Relaxed structures: CaZrN2

Hydrostatic pressure was applied to CaZrN2. The atoms and the lattice relaxed at each pressure.

CaZrN2 (R-3m), relaxed in r2SCAN+rVV10 (VASP):
{"group": "R-3m", "cell": {"a": 3.307, "c": 16.783}, "sites": [["Ca", "3a", 0, 0, 0], ["N", "6c", 0, 0, 0.2383], ["Zr", "3b", 0, 0, 0.5]]}

CaZrN2 (R-3m), at 1.5 GPa, relaxed in r2SCAN (VASP):
{"group": "R-3m", "cell": {"a": 3.305, "c": 16.77}, "sites": [["Ca", "3a", 0, 0, 0], ["N", "6c", 0, 0, 0.2383], ["Zr", "3b", 0, 0, 0.5]]}

CaZrN2 (R-3m), at 1.5 GPa, relaxed in PBEsol (VASP):
{"group": "R-3m", "cell": {"a": 3.28, "c": 16.635}, "sites": [["Ca", "3a", 0, 0, 0], ["N", "6c", 0, 0, 0.2386], ["Zr", "3b", 0, 0, 0.5]]}

CaZrN2 (R-3m), at 1.5 GPa, relaxed in r2SCAN+rVV10 (VASP):
{"group": "R-3m", "cell": {"a": 3.299, "c": 16.732}, "sites": [["Ca", "3a", 0, 0, 0], ["N", "6c", 0, 0, 0.2384], ["Zr", "3b", 0, 0, 0.5]]}

CaZrN2 (R-3m), at 3 GPa, relaxed in r2SCAN (VASP):
{"group": "R-3m", "cell": {"a": 3.296, "c": 16.72}, "sites": [["Ca", "3a", 0, 0, 0], ["N", "6c", 0, 0, 0.2384], ["Zr", "3b", 0, 0, 0.5]]}

CaZrN2 (R-3m), at 3 GPa, relaxed in PBEsol (VASP):
{"group": "R-3m", "cell": {"a": 3.272, "c": 16.586}, "sites": [["Ca", "3a", 0, 0, 0], ["N", "6c", 0, 0, 0.2388], ["Zr", "3b", 0, 0, 0.5]]}

CaZrN2 (R-3m), at 3 GPa, relaxed in r2SCAN+rVV10 (VASP):
{"group": "R-3m", "cell": {"a": 3.29, "c": 16.682}, "sites": [["Ca", "3a", 0, 0, 0], ["N", "6c", 0, 0, 0.2386], ["Zr", "3b", 0, 0, 0.5]]}

CaZrN2 (R-3m), at 4.5 GPa, relaxed in r2SCAN (VASP):
{"group": "R-3m", "cell": {"a": 3.288, "c": 16.672}, "sites": [["Ca", "3a", 0, 0, 0], ["N", "6c", 0, 0, 0.2386], ["Zr", "3b", 0, 0, 0.5]]}

CaZrN2 (R-3m), at 4.5 GPa, relaxed in PBEsol (VASP):
{"group": "R-3m", "cell": {"a": 3.264, "c": 16.539}, "sites": [["Ca", "3a", 0, 0, 0], ["N", "6c", 0, 0, 0.2389], ["Zr", "3b", 0, 0, 0.5]]}

CaZrN2 (R-3m), at 4.5 GPa, relaxed in r2SCAN+rVV10 (VASP):
{"group": "R-3m", "cell": {"a": 3.282, "c": 16.635}, "sites": [["Ca", "3a", 0, 0, 0], ["N", "6c", 0, 0, 0.2387], ["Zr", "3b", 0, 0, 0.5]]}
